Relaxed structures from a DFT study of Cr on Ge's site in GeO2 (P3121)

They can include metastable forms and reference structures, such as a clean host or a free molecule. Learned potentials proposed many of the starting structures, and made any amorphous part.

A periodic cell (CrGe53O108, charge -1, atomic moments summing to 2.7 μB), relaxed in r2SCAN:
162
Lattice="7.4813 -4.3193 -11.3487 0 8.6387 -11.3487 7.4813 4.3193 11.3487" pbc="T T T"
O 8.062 2.539 -17.455
Ge 6.373 2.389 -17.016
O 5.738 3.961 -16.54
O 6.138 1.333 -15.618
O 8.665 5.648 -15.641
O 3.691 5.665 -15.637
Ge 7.192 0.009 -15.14
Ge 4.728 4.334 -15.14
Ge 9.699 4.319 -15.134
O 6.172 7.31 -14.658
O 8.648 3.002 -14.635
O 11.17 7.307 -14.633
O 8.208 0.385 -13.746
O 5.73 4.701 -13.735
O 10.705 4.686 -13.727
Ge 8.833 1.947 -13.231
Ge 11.356 6.243 -13.235
Ge 6.333 6.277 -13.228
O 5.535 1.718 -12.75
O 8.015 6.03 -12.755
O 3.066 6.05 -12.734
O 8.013 2.681 -11.85
O 10.526 6.939 -11.84
O 5.53 6.992 -11.837
Ge 8.839 -1.789 -11.405
Ge 8.849 6.711 -11.359
Ge 6.344 2.431 -11.348
Ge 3.832 6.848 -11.329
O 8.179 -0.195 -10.959
O 5.711 4.003 -10.883
O 13.218 8.247 -10.86
O 8.236 8.283 -10.861
O 3.172 8.398 -10.915
O 10.73 3.931 -10.846
O 8.612 -2.788 -10.017
O 3.683 5.728 -9.952
O 8.676 5.654 -9.954
O 11.144 1.286 -9.935
O 6.147 1.392 -9.934
O 13.637 5.608 -9.935
Ge 7.208 0.047 -9.505
Ge 9.715 4.325 -9.459
Ge 4.7 4.385 -9.485
Ge 7.222 8.644 -9.46
Ge 12.218 8.646 -9.463
Cr 2.04 8.66 -9.458
O 6.151 -1.267 -8.99
O 3.666 3.04 -8.989
O 8.667 2.999 -8.971
O 6.186 7.312 -8.974
O 11.17 7.325 -8.959
O 1.163 7.121 -8.933
O 8.214 0.373 -8.084
O 5.731 4.695 -8.079
O 10.72 4.696 -8.054
O 8.24 9.006 -8.061
O 13.226 9.045 -8.072
O 3.182 8.887 -7.999
Ge 6.373 -2.336 -7.601
Ge 8.851 1.931 -7.576
Ge 3.864 1.974 -7.595
Ge 6.351 6.258 -7.568
Ge 11.354 6.263 -7.561
Ge 1.371 6.134 -7.532
O 8.034 -2.604 -7.099
O 5.529 1.722 -7.086
O 10.522 1.694 -7.08
O 8.026 6.02 -7.073
O 13.026 6.027 -7.074
O 3.037 5.873 -7
O 5.546 -1.663 -6.188
O 10.551 -1.72 -6.185
O 3.026 2.633 -6.186
O 8.033 2.626 -6.174
O 13.018 2.613 -6.174
O 5.527 6.941 -6.165
O 10.523 6.951 -6.163
Ge 3.878 -1.912 -5.687
Ge 8.879 -1.936 -5.697
Ge 1.354 2.385 -5.695
Ge 6.358 2.398 -5.682
Ge 11.347 2.38 -5.678
Ge 3.852 6.693 -5.674
Ge 8.849 6.715 -5.675
O 3.227 -0.354 -5.196
O 8.241 -0.369 -5.199
O 0.728 3.947 -5.182
O 10.719 3.95 -5.189
O 5.739 3.969 -5.192
O 3.24 8.264 -5.173
O 8.219 8.281 -5.181
O 1.166 1.327 -4.294
O 6.184 1.33 -4.288
O 11.158 1.321 -4.277
O 8.669 5.655 -4.273
O 6.175 9.981 -4.262
O 3.703 5.681 -4.227
Ge 2.218 0.011 -3.791
Ge 7.221 -0.007 -3.803
Ge 12.209 -0.004 -3.785
Ge 4.724 4.324 -3.787
Ge 9.712 4.324 -3.787
Ge 7.22 8.654 -3.77
O 3.7 2.969 -3.343
O 8.669 2.995 -3.299
O 13.606 3.013 -3.312
O 6.181 7.32 -3.282
O 11.158 7.328 -3.299
O 8.665 11.639 -3.286
O 3.234 0.387 -2.399
O 8.224 0.366 -2.395
O 13.223 0.377 -2.388
O 5.741 4.677 -2.383
O 10.722 4.698 -2.388
O 8.245 9.015 -2.379
Ge 8.85 1.933 -1.898
Ge 3.849 1.957 -1.897
Ge 13.848 1.954 -1.918
Ge 6.357 6.249 -1.89
Ge 11.346 6.27 -1.898
Ge 8.879 10.585 -1.881
O 0.579 1.819 -1.493
O 5.523 1.705 -1.405
O 10.524 1.699 -1.41
O 3.022 6.013 -1.389
O 8.032 6.021 -1.399
O 5.542 10.312 -1.387
O 3.034 2.775 -0.568
O 8.025 2.626 -0.5
O 13.027 2.627 -0.503
O 5.526 6.922 -0.486
O 10.521 6.955 -0.495
O 8.03 11.259 -0.486
Ge 6.35 2.389 -0.005
Ge 11.355 2.39 -0.013
Ge 3.859 6.67 0.02
Ge 8.85 6.718 0.002
Ge 6.371 10.992 0.021
O 5.726 3.951 0.505
O 10.718 3.956 0.477
O 8.212 8.276 0.506
O 6.187 1.338 1.404
O 11.173 1.332 1.386
O 8.669 5.652 1.398
Ge 4.697 4.262 1.912
Ge 9.716 4.325 1.884
Ge 7.209 8.61 1.927
O 3.683 2.916 2.385
O 8.677 2.997 2.38
O 6.148 7.266 2.36
O 5.713 4.65 3.306
O 10.733 4.714 3.271
O 8.18 8.862 3.38
Ge 3.841 1.798 3.764
Ge 8.854 1.939 3.785
Ge 6.345 6.223 3.77
O 5.539 1.658 4.266
O 10.531 1.71 4.266
O 8.015 5.975 4.27
O 8.022 2.62 5.183
Ge 6.34 2.374 5.658
O 5.73 3.948 6.16

A periodic cell (CrGe53O108, charge +1, atomic moments summing to 0.9 μB), relaxed in r2SCAN:
162
Lattice="7.4813 -4.3193 -11.3487 0 8.6387 -11.3487 7.4813 4.3193 11.3487" pbc="T T T"
O 8.029 2.653 -17.52
Ge 6.35 2.392 -17.018
O 5.735 3.964 -16.53
O 6.189 1.334 -15.616
O 3.687 5.657 -15.609
O 8.676 5.653 -15.62
Ge 7.229 0 -15.131
Ge 4.724 4.322 -15.124
Ge 9.722 4.324 -15.136
O 8.684 2.987 -14.654
O 11.168 7.302 -14.653
O 6.185 7.313 -14.641
O 8.24 0.359 -13.726
O 5.739 4.687 -13.722
O 10.735 4.682 -13.736
Ge 6.392 6.249 -13.25
Ge 8.87 1.934 -13.248
Ge 11.359 6.253 -13.245
O 5.555 1.69 -12.755
O 8.058 6.013 -12.75
O 3.049 6.009 -12.748
O 8.05 2.619 -11.841
O 5.56 6.936 -11.835
O 10.546 6.948 -11.84
Ge 6.376 2.384 -11.358
Ge 11.359 2.411 -11.363
Ge 13.846 6.715 -11.354
Ge 3.911 6.618 -11.35
Ge 8.874 6.711 -11.345
O 5.742 3.949 -10.855
O 10.724 3.974 -10.869
O 8.229 8.276 -10.864
O 13.235 8.286 -10.853
O 8.244 -0.375 -10.836
O 3.229 8.202 -10.782
O 6.185 1.33 -9.951
O 11.172 1.355 -9.958
O 8.755 -3.016 -9.936
O 3.687 5.613 -9.93
O 8.673 5.656 -9.943
O 13.685 5.673 -9.935
Ge 9.715 4.323 -9.459
Cr 2.252 8.638 -9.457
Ge 7.226 8.639 -9.457
Ge 12.206 8.639 -9.457
Ge 7.218 0.007 -9.438
Ge 4.745 4.283 -9.436
O 6.204 -1.352 -8.978
O 3.691 2.966 -8.955
O 8.676 2.988 -8.971
O 1.272 7.335 -8.976
O 6.172 7.313 -8.967
O 11.169 7.305 -8.972
O 8.244 0.365 -8.051
O 10.729 4.68 -8.058
O 8.23 9.002 -8.052
O 13.235 8.992 -8.062
O 3.232 9.075 -8.136
O 5.745 4.68 -8.04
Ge 6.364 -2.394 -7.559
Ge 3.878 1.909 -7.55
Ge 8.872 1.939 -7.564
Ge 11.356 6.248 -7.569
Ge 6.384 6.25 -7.568
Ge 1.382 6.227 -7.519
O 8.047 -2.632 -7.081
O 5.556 1.685 -7.073
O 10.545 1.694 -7.077
O 8.054 6.016 -7.078
O 13.034 6.016 -7.079
O 3.068 6.06 -7.087
O 5.553 -1.696 -6.159
O 10.53 -1.692 -6.165
O 3.061 2.623 -6.155
O 8.049 2.627 -6.162
O 13.036 2.629 -6.158
O 10.546 6.946 -6.163
O 5.562 6.956 -6.169
Ge 3.877 -1.932 -5.669
Ge 8.851 -1.929 -5.672
Ge 1.388 2.387 -5.666
Ge 6.376 2.389 -5.674
Ge 11.36 2.395 -5.674
Ge 3.9 6.717 -5.66
Ge 8.873 6.707 -5.672
O 3.252 -0.361 -5.179
O 8.227 -0.36 -5.189
O 0.757 3.961 -5.189
O 5.739 3.957 -5.189
O 10.727 3.96 -5.187
O 3.241 8.285 -5.205
O 8.238 8.276 -5.188
O 1.202 1.334 -4.258
O 6.179 1.338 -4.267
O 11.169 1.333 -4.274
O 3.688 5.649 -4.274
O 8.675 5.653 -4.269
O 6.184 9.965 -4.273
Ge 2.24 -0.003 -3.778
Ge 7.225 0.011 -3.779
Ge 12.205 -0.001 -3.79
Ge 4.737 4.32 -3.782
Ge 9.716 4.32 -3.783
Ge 7.224 8.63 -3.787
O 3.688 2.991 -3.29
O 8.675 2.987 -3.295
O 13.671 2.986 -3.297
O 6.179 7.302 -3.298
O 11.17 7.307 -3.291
O 8.676 11.625 -3.293
O 3.243 0.355 -2.362
O 8.24 0.363 -2.379
O 13.218 0.356 -2.386
O 5.74 4.682 -2.377
O 10.728 4.679 -2.38
O 8.228 9 -2.378
Ge 3.9 1.923 -1.905
Ge 8.874 1.932 -1.893
Ge 13.832 1.928 -1.895
Ge 11.36 6.245 -1.891
Ge 6.376 6.251 -1.891
Ge 8.852 10.568 -1.893
O 0.548 1.666 -1.392
O 5.562 1.682 -1.395
O 10.546 1.693 -1.401
O 3.062 6.016 -1.409
O 8.049 6.012 -1.403
O 5.553 10.335 -1.405
O 3.069 2.578 -0.478
O 8.054 2.623 -0.486
O 13.034 2.622 -0.485
O 10.545 6.944 -0.488
O 5.557 6.954 -0.492
O 8.048 11.269 -0.483
Ge 1.382 2.412 -0.045
Ge 6.383 2.389 0.003
Ge 11.356 2.391 0.004
Ge 8.872 6.701 -0.001
O 5.743 3.959 0.474
O 10.728 3.959 0.491
O 8.243 8.275 0.485
O 6.172 1.327 1.402
O 11.169 1.335 1.408
O 8.676 5.652 1.407
Ge 9.715 4.318 1.893
Ge 4.745 4.357 1.871
Ge 7.218 8.632 1.873
O 3.685 3.029 2.366
O 8.673 2.985 2.378
O 6.185 7.31 2.386
O 5.743 4.69 3.288
O 10.725 4.666 3.302
O 8.245 9.013 3.271
Ge 8.873 1.929 3.779
Ge 3.91 2.021 3.784
Ge 6.376 6.255 3.793
O 5.559 1.702 4.27
O 10.545 1.69 4.276
O 8.05 6.019 4.277
O 8.057 2.626 5.185
Ge 6.39 2.39 5.685
O 5.737 3.953 6.155

A periodic cell (CrGe23O48, charge +2), relaxed in HSE06:
72
Lattice="-4.9875 -8.6387 0 -9.9751 0 0 0 0 -11.3487" pbc="T T T"
Ge -8.614 -6.276 -11.346
O -9.25 -4.725 -10.877
O -4.173 -4.757 -10.751
O -1.762 -0.359 -10.841
O -6.735 -0.564 -10.66
O -13.598 -7.458 -10.074
O -8.785 -7.326 -9.961
O -6.273 -3.117 -9.982
O -11.193 -2.907 -9.959
Ge -10.211 -4.254 -9.52
Cr -7.683 -0.002 -9.46
Ge -2.768 0 -9.458
Ge -5.223 -4.385 -9.394
O -6.2 -5.736 -8.958
O -3.792 -1.318 -8.958
O -11.262 -5.52 -8.931
O -8.609 -1.184 -8.844
O -11.722 -8.075 -8.262
O -9.16 -3.879 -8.166
O -6.757 -8.277 -8.071
O -4.265 -3.913 -8.036
Ge -3.625 -2.363 -7.57
Ge -6.129 -6.752 -7.536
Ge -11.057 -6.501 -7.532
Ge -8.593 -2.447 -7.427
O -9.461 -6.899 -7.053
O -4.468 -6.948 -7.05
O -1.982 -2.612 -7.06
O -6.931 -2.549 -7.034
O -11.984 -6.049 -6.169
O -6.97 -6.038 -6.193
O -9.505 -1.673 -6.206
O -4.452 -1.69 -6.19
Ge -8.602 -6.263 -5.65
Ge -3.662 -6.278 -5.653
Ge -1.183 -1.934 -5.672
Ge -6.066 -1.935 -5.621
O -9.255 -4.713 -5.202
O -6.744 -0.403 -5.17
O -1.774 -0.386 -5.169
O -4.252 -4.732 -5.141
O -13.744 -7.334 -4.281
O -8.772 -7.321 -4.286
O -11.255 -2.996 -4.301
O -6.249 -3.016 -4.279
Ge -7.747 -8.635 -3.785
Ge -10.227 -4.302 -3.803
Ge -5.237 -4.334 -3.763
Ge -7.727 0 -3.783
O -11.236 -5.623 -3.29
O -6.263 -5.641 -3.264
O -8.75 -1.309 -3.284
O -3.779 -1.315 -3.286
O -11.734 -8.233 -2.395
O -6.764 -8.247 -2.399
O -9.243 -3.906 -2.422
O -4.268 -3.919 -2.364
Ge -11.054 -6.702 -1.946
Ge -6.168 -6.703 -1.893
Ge -8.647 -2.364 -1.911
Ge -3.611 -2.37 -1.919
O -4.516 -6.965 -1.359
O -9.439 -6.948 -1.378
O -6.994 -2.599 -1.395
O -1.981 -2.598 -1.373
O -11.918 -6.087 -0.531
O -6.97 -6.029 -0.504
O -9.453 -1.693 -0.513
O -4.474 -1.731 -0.519
Ge -3.604 -6.191 -0.138
Ge -6.066 -2.14 -0.036
Ge -1.14 -1.887 -0.029

A periodic cell (CrGe23O48, charge +1, net moment 1 μB), relaxed in HSE06:
72
Lattice="-4.9875 -8.6387 0 -9.9751 0 0 0 0 -11.3487" pbc="T T T"
Ge -8.613 -6.272 -11.347
O -9.235 -4.726 -10.854
O -4.216 -4.755 -10.79
O -6.744 -0.486 -10.756
O -1.747 -0.385 -10.833
O -13.662 -7.365 -9.96
O -8.767 -7.334 -9.971
O -6.256 -3.063 -9.972
O -11.221 -2.961 -9.974
Ge -10.215 -4.283 -9.493
Cr -7.703 -0.002 -9.459
Ge -2.75 0 -9.458
Ge -5.228 -4.355 -9.421
O -8.675 -1.276 -8.955
O -6.233 -5.677 -8.94
O -11.246 -5.573 -8.943
O -3.774 -1.308 -8.947
O -11.73 -8.153 -8.164
O -6.738 -8.252 -8.081
O -9.203 -3.884 -8.125
O -4.248 -3.912 -8.06
Ge -11.074 -6.601 -7.562
Ge -3.624 -2.367 -7.568
Ge -6.124 -6.72 -7.544
Ge -8.604 -2.386 -7.521
O -9.455 -6.91 -7.056
O -6.956 -2.564 -7.051
O -1.982 -2.603 -7.056
O -4.474 -6.936 -7.042
O -11.964 -6.052 -6.189
O -6.971 -6.041 -6.185
O -9.488 -1.672 -6.223
O -4.467 -1.709 -6.192
Ge -8.61 -6.266 -5.661
Ge -3.634 -6.276 -5.664
Ge -6.097 -1.949 -5.653
Ge -1.153 -1.935 -5.679
O -9.246 -4.723 -5.18
O -6.737 -0.41 -5.165
O -1.763 -0.396 -5.164
O -4.237 -4.734 -5.147
O -13.73 -7.33 -4.286
O -8.766 -7.329 -4.294
O -11.237 -2.997 -4.305
O -6.255 -3.026 -4.298
Ge -7.739 -8.636 -3.785
Ge -10.219 -4.306 -3.791
Ge -5.23 -4.33 -3.775
Ge -7.719 0 -3.784
O -11.24 -5.612 -3.27
O -6.246 -5.64 -3.26
O -8.737 -1.311 -3.28
O -3.772 -1.31 -3.277
O -11.724 -8.227 -2.402
O -6.754 -8.238 -2.404
O -9.227 -3.904 -2.418
O -4.258 -3.911 -2.386
Ge -11.084 -6.689 -1.915
Ge -6.139 -6.702 -1.886
Ge -8.619 -2.364 -1.901
Ge -3.618 -2.369 -1.907
O -9.455 -6.929 -1.375
O -6.974 -2.593 -1.377
O -1.981 -2.598 -1.379
O -4.501 -6.969 -1.341
O -11.943 -6.075 -0.515
O -6.969 -6.038 -0.508
O -9.459 -1.704 -0.523
O -4.467 -1.721 -0.516
Ge -3.616 -6.253 -0.044
Ge -6.083 -2.038 -0.007
Ge -1.134 -1.918 -0.021

A periodic cell (CrGe23O48, net moment 2 μB), relaxed in HSE06:
72
Lattice="-4.9875 -8.6387 0 -9.9751 0 0 0 0 -11.3487" pbc="T T T"
O -9.23 -4.736 -10.83
O -4.24 -4.721 -10.836
O -6.742 -0.433 -10.843
O -1.742 -0.413 -10.832
O -13.742 -7.33 -9.99
O -8.744 -7.337 -9.977
O -11.234 -3.012 -9.974
O -6.252 -3.017 -9.983
Ge -7.718 -8.638 -9.458
Ge -10.215 -4.32 -9.456
Ge -5.228 -4.317 -9.46
Cr -7.722 -0.003 -9.458
O -11.241 -5.617 -8.931
O -6.245 -5.625 -8.941
O -8.762 -1.304 -8.919
O -3.752 -1.303 -8.941
O -11.723 -8.207 -8.081
O -6.732 -8.222 -8.083
O -9.225 -3.917 -8.081
O -4.243 -3.902 -8.085
Ge -11.096 -6.673 -7.554
Ge -6.111 -6.686 -7.566
Ge -8.616 -2.379 -7.554
Ge -3.622 -2.366 -7.567
O -9.454 -6.913 -7.046
O -4.471 -6.915 -7.045
O -6.972 -2.604 -7.043
O -1.984 -2.602 -7.045
O -11.953 -6.032 -6.181
O -6.963 -6.037 -6.192
O -9.465 -1.731 -6.179
O -4.478 -1.717 -6.194
Ge -8.602 -6.267 -5.672
Ge -3.621 -6.268 -5.671
Ge -6.117 -1.952 -5.674
Ge -1.134 -1.955 -5.67
O -9.225 -4.731 -5.156
O -4.238 -4.73 -5.155
O -6.735 -0.413 -5.157
O -1.746 -0.414 -5.157
O -13.733 -7.334 -4.3
O -8.743 -7.332 -4.301
O -11.244 -3.018 -4.298
O -6.251 -3.014 -4.3
Ge -7.721 -8.637 -3.784
Ge -10.217 -4.32 -3.784
Ge -5.228 -4.317 -3.783
Ge -7.723 0 -3.783
O -11.237 -5.627 -3.268
O -6.251 -5.621 -3.268
O -8.742 -1.306 -3.266
O -3.752 -1.306 -3.269
O -11.722 -8.225 -2.41
O -6.735 -8.222 -2.41
O -9.228 -3.908 -2.411
O -4.237 -3.904 -2.412
Ge -11.104 -6.687 -1.893
Ge -6.119 -6.684 -1.894
Ge -8.607 -2.372 -1.895
Ge -3.613 -2.369 -1.896
O -9.465 -6.922 -1.372
O -4.477 -6.913 -1.382
O -6.964 -2.613 -1.386
O -1.974 -2.602 -1.373
O -11.959 -6.033 -0.524
O -6.971 -6.038 -0.52
O -9.457 -1.726 -0.52
O -4.467 -1.721 -0.524
Ge -8.611 -6.273 -0.001
Ge -3.627 -6.26 -0.009
Ge -11.098 -1.951 0
Ge -6.108 -1.965 -0.016

A periodic cell (CrGe23O48, charge -1, net moment 3 μB), relaxed in HSE06:
72
Lattice="-4.9875 -8.6387 0 -9.9751 0 0 0 0 -11.3487" pbc="T T T"
Ge -11.095 -2.022 -11.302
Ge -6.149 -1.817 -11.339
O -4.266 -4.57 -10.927
O -6.788 -0.292 -10.921
O -9.222 -4.753 -10.796
O -1.714 -0.464 -10.81
O -13.8 -7.152 -10.066
O -8.71 -7.345 -9.988
O -6.25 -2.912 -9.971
O -11.243 -3.097 -9.941
Ge -7.686 -8.638 -9.457
Ge -5.229 -4.232 -9.514
Cr -12.869 -8.621 -9.45
Ge -10.218 -4.404 -9.4
O -6.25 -5.541 -8.973
O -11.23 -5.73 -8.938
O -8.786 -1.478 -8.864
O -3.718 -1.294 -8.925
O -6.696 -8.174 -8.107
O -4.231 -3.886 -8.119
O -11.763 -8.348 -7.977
O -9.253 -4.055 -7.994
Ge -11.123 -6.82 -7.564
Ge -6.098 -6.618 -7.614
Ge -3.615 -2.366 -7.56
Ge -8.612 -2.495 -7.52
O -4.47 -6.875 -7.076
O -9.459 -6.973 -7.039
O -6.972 -2.739 -6.973
O -1.98 -2.606 -7.027
O -11.937 -6.054 -6.201
O -6.966 -6.027 -6.223
O -4.479 -1.725 -6.192
O -9.432 -1.841 -6.109
Ge -13.576 -6.268 -5.694
Ge -8.604 -6.282 -5.701
Ge -6.124 -1.962 -5.678
Ge -11.089 -1.989 -5.647
O -4.223 -4.734 -5.156
O -9.196 -4.746 -5.146
O -6.734 -0.429 -5.139
O -1.719 -0.439 -5.148
O -13.75 -7.353 -4.338
O -8.71 -7.339 -4.315
O -11.253 -3.052 -4.277
O -6.218 -2.983 -4.268
Ge -10.194 -4.337 -3.782
Ge -5.211 -4.305 -3.786
Ge -7.736 -0.001 -3.783
Ge -2.713 -0.005 -3.785
O -11.202 -5.659 -3.302
O -6.275 -5.588 -3.296
O -3.724 -1.307 -3.255
O -8.759 -1.293 -3.235
O -11.733 -8.207 -2.42
O -6.712 -8.204 -2.42
O -9.212 -3.909 -2.408
O -4.22 -3.894 -2.417
Ge -11.117 -6.675 -1.887
Ge -6.111 -6.651 -1.926
Ge -8.594 -2.373 -1.873
Ge -3.632 -2.357 -1.86
O -4.451 -6.789 -1.471
O -9.475 -6.916 -1.37
O -6.957 -2.583 -1.358
O -1.995 -2.617 -1.338
O -11.968 -5.898 -0.595
O -6.973 -6.037 -0.542
O -9.47 -1.766 -0.497
O -4.489 -1.656 -0.528
Ge -3.638 -6.134 -0.059
Ge -8.607 -6.274 -0.005

A periodic cell (CrGe23O48, charge +2), relaxed in DD-RSH-CAM:
72
Lattice="-4.9875 -8.6387 0 -9.9751 0 0 0 0 -11.3487" pbc="T T T"
Ge -8.625 -6.294 -11.347
O -9.248 -4.776 -10.841
O -1.759 -0.411 -10.81
O -4.165 -4.827 -10.716
O -6.728 -0.598 -10.613
O -13.556 -7.507 -10.098
O -8.742 -7.354 -9.994
O -6.225 -3.144 -10.012
O -11.156 -2.937 -9.995
Ge -10.187 -4.251 -9.517
Cr -7.652 -0.001 -9.46
Ge -2.746 0 -9.458
Ge -5.199 -4.388 -9.397
O -6.165 -5.705 -8.922
O -11.215 -5.492 -8.902
O -3.75 -1.29 -8.925
O -8.568 -1.134 -8.82
O -11.714 -8.041 -8.307
O -9.153 -3.809 -8.201
O -6.753 -8.227 -8.102
O -4.262 -3.864 -8.072
Ge -3.636 -2.345 -7.568
Ge -6.141 -6.732 -7.537
Ge -11.071 -6.493 -7.538
Ge -8.599 -2.411 -7.439
O -9.509 -6.882 -7.024
O -4.515 -6.93 -7.015
O -2.026 -2.586 -7.029
O -6.973 -2.524 -7.003
O -12.03 -6.08 -6.215
O -7.02 -6.062 -6.226
O -9.548 -1.692 -6.246
O -4.498 -1.71 -6.221
Ge -8.619 -6.282 -5.655
Ge -3.67 -6.298 -5.653
Ge -1.189 -1.949 -5.674
Ge -6.077 -1.952 -5.622
O -9.256 -4.762 -5.172
O -4.25 -4.785 -5.108
O -6.739 -0.451 -5.134
O -1.774 -0.436 -5.137
O -13.702 -7.362 -4.315
O -8.732 -7.348 -4.32
O -11.211 -3.022 -4.338
O -6.205 -3.042 -4.312
Ge -7.729 -8.636 -3.785
Ge -10.207 -4.302 -3.803
Ge -5.217 -4.334 -3.762
Ge -7.707 -0.001 -3.782
O -11.193 -5.597 -3.257
O -3.741 -1.288 -3.251
O -6.22 -5.614 -3.227
O -8.71 -1.281 -3.25
O -9.241 -3.854 -2.455
O -11.728 -8.186 -2.431
O -6.763 -8.198 -2.431
O -4.268 -3.871 -2.394
Ge -11.065 -6.685 -1.944
Ge -6.175 -6.688 -1.892
Ge -3.629 -2.351 -1.914
Ge -8.655 -2.344 -1.911
O -9.485 -6.927 -1.347
O -4.559 -6.947 -1.319
O -7.04 -2.569 -1.349
O -2.032 -2.573 -1.34
O -11.96 -6.112 -0.562
O -7.014 -6.054 -0.535
O -9.5 -1.711 -0.548
O -4.522 -1.749 -0.547
Ge -3.611 -6.226 -0.126
Ge -6.081 -2.148 -0.03
Ge -1.152 -1.907 -0.029

A periodic cell (CrGe23O48, charge +1, net moment 1 μB), relaxed in DD-RSH-CAM:
72
Lattice="-4.9875 -8.6387 0 -9.9751 0 0 0 0 -11.3487" pbc="T T T"
Ge -8.622 -6.291 -11.347
O -9.232 -4.777 -10.819
O -4.21 -4.81 -10.756
O -1.745 -0.437 -10.802
O -6.748 -0.543 -10.716
O -13.627 -7.399 -9.995
O -8.724 -7.361 -10.003
O -6.213 -3.092 -10.005
O -11.182 -2.992 -10.009
Ge -10.193 -4.283 -9.491
Cr -7.685 -0.001 -9.458
Ge -2.729 0 -9.458
Ge -5.205 -4.355 -9.423
O -6.194 -5.646 -8.905
O -11.204 -5.544 -8.909
O -3.733 -1.281 -8.915
O -8.639 -1.242 -8.921
O -11.733 -8.097 -8.204
O -9.197 -3.829 -8.159
O -6.737 -8.2 -8.112
O -4.244 -3.862 -8.095
Ge -11.089 -6.584 -7.561
Ge -3.634 -2.348 -7.568
Ge -6.135 -6.7 -7.545
Ge -8.609 -2.366 -7.528
O -9.503 -6.889 -7.024
O -4.521 -6.914 -7.007
O -2.025 -2.578 -7.024
O -6.997 -2.543 -7.018
O -9.53 -1.695 -6.263
O -12.01 -6.073 -6.224
O -7.018 -6.064 -6.218
O -4.511 -1.73 -6.225
Ge -8.623 -6.286 -5.663
Ge -3.644 -6.295 -5.664
Ge -6.106 -1.966 -5.654
Ge -1.158 -1.952 -5.681
O -9.243 -4.774 -5.147
O -4.235 -4.785 -5.114
O -6.731 -0.46 -5.13
O -1.759 -0.447 -5.131
O -13.688 -7.358 -4.321
O -8.722 -7.357 -4.328
O -6.21 -3.053 -4.332
O -11.191 -3.023 -4.342
Ge -7.717 -8.637 -3.785
Ge -10.198 -4.306 -3.791
Ge -5.209 -4.33 -3.775
Ge -7.698 0 -3.783
O -11.197 -5.586 -3.236
O -6.201 -5.614 -3.223
O -8.696 -1.283 -3.245
O -3.73 -1.282 -3.244
O -9.224 -3.853 -2.451
O -11.719 -8.178 -2.438
O -6.749 -8.188 -2.436
O -4.255 -3.861 -2.42
Ge -11.093 -6.672 -1.914
Ge -6.145 -6.685 -1.884
Ge -8.629 -2.345 -1.901
Ge -3.632 -2.349 -1.905
O -9.498 -6.908 -1.343
O -4.542 -6.945 -1.301
O -7.02 -2.572 -1.341
O -2.029 -2.575 -1.346
O -9.506 -1.725 -0.557
O -11.985 -6.096 -0.548
O -7.012 -6.061 -0.54
O -4.516 -1.743 -0.547
Ge -3.621 -6.273 -0.038
Ge -6.099 -2.055 -0.008
Ge -1.146 -1.938 -0.02

A periodic cell (CrGe23O48, net moment 2 μB), relaxed in DD-RSH-CAM:
72
Lattice="-4.9875 -8.6387 0 -9.9751 0 0 0 0 -11.3487" pbc="T T T"
O -9.227 -4.786 -10.796
O -4.237 -4.769 -10.805
O -6.736 -0.484 -10.811
O -1.739 -0.464 -10.798
O -13.703 -7.352 -10.027
O -8.701 -7.364 -10.01
O -11.191 -3.04 -10.007
O -6.21 -3.046 -10.017
Ge -7.696 -8.638 -9.458
Ge -10.194 -4.32 -9.455
Ge -5.207 -4.317 -9.46
Cr -7.706 -0.002 -9.458
O -11.199 -5.589 -8.897
O -6.203 -5.596 -8.908
O -8.722 -1.282 -8.882
O -3.71 -1.275 -8.907
O -11.715 -8.156 -8.112
O -6.728 -8.172 -8.117
O -9.222 -3.869 -8.112
O -4.239 -3.851 -8.119
Ge -11.105 -6.655 -7.553
Ge -6.121 -6.667 -7.566
Ge -8.628 -2.364 -7.551
Ge -3.633 -2.348 -7.566
O -9.498 -6.891 -7.012
O -4.516 -6.893 -7.012
O -7.017 -2.585 -7.009
O -2.029 -2.58 -7.011
O -11.997 -6.054 -6.213
O -7.007 -6.059 -6.225
O -9.511 -1.755 -6.21
O -4.523 -1.74 -6.228
Ge -8.612 -6.285 -5.672
Ge -3.631 -6.287 -5.671
Ge -6.128 -1.97 -5.674
Ge -1.145 -1.974 -5.669
O -9.222 -4.781 -5.121
O -4.235 -4.781 -5.122
O -6.732 -0.464 -5.123
O -1.743 -0.465 -5.123
O -13.691 -7.362 -4.334
O -8.701 -7.36 -4.335
O -11.203 -3.047 -4.33
O -6.208 -3.042 -4.333
Ge -7.701 -8.637 -3.784
Ge -10.196 -4.321 -3.783
Ge -5.207 -4.318 -3.783
Ge -7.702 0 -3.783
O -11.196 -5.598 -3.235
O -6.211 -5.592 -3.235
O -8.701 -1.278 -3.232
O -3.71 -1.278 -3.235
O -11.718 -8.175 -2.444
O -6.732 -8.172 -2.444
O -9.224 -3.858 -2.445
O -4.233 -3.854 -2.446
Ge -11.115 -6.668 -1.893
Ge -6.13 -6.664 -1.895
Ge -8.617 -2.354 -1.895
Ge -3.623 -2.351 -1.897
O -4.523 -6.888 -1.351
O -7.008 -2.591 -1.354
O -9.511 -6.9 -1.339
O -2.019 -2.579 -1.34
O -12.005 -6.053 -0.559
O -7.017 -6.059 -0.554
O -9.502 -1.747 -0.553
O -4.511 -1.743 -0.558
Ge -8.622 -6.291 -0.001
Ge -3.639 -6.274 -0.013
Ge -11.108 -1.97 0
Ge -6.117 -1.984 -0.017
